Relaxed structures: MnFe2B

Films of MnFe2B were cut with (100) or (110) faces. Each has the bulk's composition, and bare surfaces. Indices refer to the conventional cell of the ordered crystal (I-4). The in-plane lattice was held at the bulk's, and all atoms relaxed.

MnFe2B (I-4), spin-polarized, relaxed in PBEsol:
{"group": "I-4", "cell": {"a": 8.322, "c": 4.121}, "sites": [["B", "8g", 0.0393, 0.704, 0.5083], ["Fe", "8g", 0.0286, 0.644, 0.0128], ["Fe", "8g", 0.0875, 0.1087, 0.2406], ["Mn", "8g", 0.1736, 0.2192, 0.7508]]}

The (100) surface of MnFe2B (I-4), 8.3 Å film, spin-polarized, relaxed in r2SCAN:
32
Lattice="4.3346 0 0 0 8.6442 0 0 0 20.8468" pbc="T T F"
Fe 0.013 5.55 6.461
B 2.037 6.16 6.619
Fe 3.268 0.632 6.794
Fe 1.108 7.975 7.088
Fe 2.269 4.265 7.314
Mn 1.052 1.957 7.386
B 0.096 4.009 7.87
Mn 3.233 7.089 7.988
B 2.276 0.358 8.616
Mn 1.03 5.889 8.652
Mn 3.239 2.423 8.782
Fe 0.123 0.247 9.228
Fe 3.222 5.042 9.526
Fe 1.067 3.395 9.648
B 4.212 6.849 10.131
Fe 2.099 7.471 10.219
Fe 2.099 1.173 10.627
B 4.212 1.795 10.716
Fe 1.067 5.249 11.199
Fe 3.222 3.602 11.321
Fe 0.123 8.397 11.619
Mn 3.239 6.221 12.065
Mn 1.03 2.755 12.195
B 2.276 8.286 12.231
Mn 3.233 1.555 12.859
B 0.096 4.635 12.976
Fe 2.269 4.379 13.533
Mn 1.052 6.688 13.461
Fe 1.108 0.669 13.759
Fe 3.268 8.012 14.052
B 2.037 2.484 14.227
Fe 0.013 3.094 14.386

The (100) surface of MnFe2B (I-4), 8.3 Å film, spin-polarized, relaxed in PBEsol (doubtful):
32
Lattice="4.1205 0 0 0 8.3224 0 0 0 20.8468" pbc="T T F"
Fe 4.045 5.376 6.589
B 1.932 5.843 6.675
Fe 3.126 0.683 6.969
Fe 1.04 7.666 7.165
Fe 2.132 4.003 7.483
Mn 1.032 1.869 7.668
B 0.046 3.796 7.857
Mn 3.099 6.834 8.087
Mn 1.041 5.604 8.622
B 2.087 0.325 8.732
Mn 3.103 2.313 8.874
Fe 0.052 0.215 9.234
Fe 3.079 4.882 9.545
Fe 1.052 3.289 9.687
B 4.084 6.618 10.143
Fe 2.016 7.111 10.21
Fe 2.016 1.211 10.637
B 4.084 1.705 10.704
Fe 1.052 5.033 11.16
Fe 3.079 3.441 11.302
Fe 0.052 8.107 11.613
Mn 3.103 6.01 11.973
B 2.087 7.997 12.114
Mn 1.041 2.718 12.225
Mn 3.099 1.489 12.759
B 0.046 4.526 12.99
Mn 1.032 6.454 13.179
Fe 2.132 4.32 13.364
Fe 1.04 0.657 13.682
Fe 3.126 7.64 13.878
B 1.932 2.479 14.172
Fe 4.045 2.946 14.258

The (110) surface of MnFe2B (I-4), 11.8 Å film, spin-polarized, relaxed in r2SCAN:
32
Lattice="4.3346 0 0 -2.1673 6.1123 0 0 0 23.5076" pbc="T T F"
Mn 1.223 5.9 6.125
Fe 2.236 2.084 6.535
B 0.077 1.612 6.749
Fe -0.093 3.708 6.687
B 2.078 4.104 7.119
Fe -1.003 6.017 7.476
Fe 3.213 1.168 8.569
Mn 1.009 2.47 8.562
Fe 1.05 4.978 8.799
Mn -1.155 3.712 8.911
Fe 1.104 0.116 9.84
B -0.109 1.997 10.282
B 2.249 4.545 10.691
Fe 2.097 2.333 10.797
Fe 0.058 4.026 11.03
Mn 3.304 0.2 11.127
Mn -1.03 5.912 12.38
Fe 0.058 2.087 12.478
Fe 2.097 3.779 12.711
B 2.249 1.567 12.817
B -0.109 4.116 13.226
Fe 1.104 5.996 13.668
Mn 3.179 2.4 14.597
Fe 1.05 1.134 14.708
Mn 1.009 3.642 14.945
Fe -1.121 4.945 14.938
Fe 3.331 0.095 16.032
B 2.078 2.008 16.389
Fe -0.093 2.404 16.821
B 0.077 4.501 16.759
Fe 2.236 4.028 16.972
Mn 1.223 0.212 17.382

The (110) surface of MnFe2B (I-4), 11.8 Å film, spin-polarized, relaxed in PBEsol (doubtful):
32
Lattice="4.1205 0 0 -2.0603 5.8849 0 0 0 23.5076" pbc="T T F"
Mn 1.006 5.532 6.4
Fe 2.138 1.899 6.602
B 0.044 1.438 6.783
Fe -0.047 3.471 6.947
B 2.026 3.868 7.223
Fe -1.056 5.676 7.581
Mn 1.047 2.227 8.526
Fe 3.072 1.081 8.684
Fe 1.016 4.681 8.941
Mn -1.022 3.536 9.056
Fe 1.057 0.078 9.888
B -0.032 1.917 10.328
Fe 2.003 2.225 10.744
B 2.096 4.356 10.776
Fe 0.042 3.92 11.055
Mn 3.094 0.234 11.202
Mn -1.027 5.65 12.306
Fe 0.042 1.965 12.453
B 2.096 1.529 12.732
Fe 2.003 3.66 12.764
B -0.032 3.968 13.18
Fe 1.057 5.807 13.619
Mn 3.098 2.349 14.452
Fe 1.016 1.204 14.567
Fe -1.048 4.803 14.824
Mn 1.047 3.658 14.982
Fe 3.064 0.209 15.926
B 2.026 2.017 16.284
Fe -0.047 2.414 16.561
B 0.044 4.447 16.724
Fe 2.138 3.986 16.906
Mn 1.006 0.352 17.107
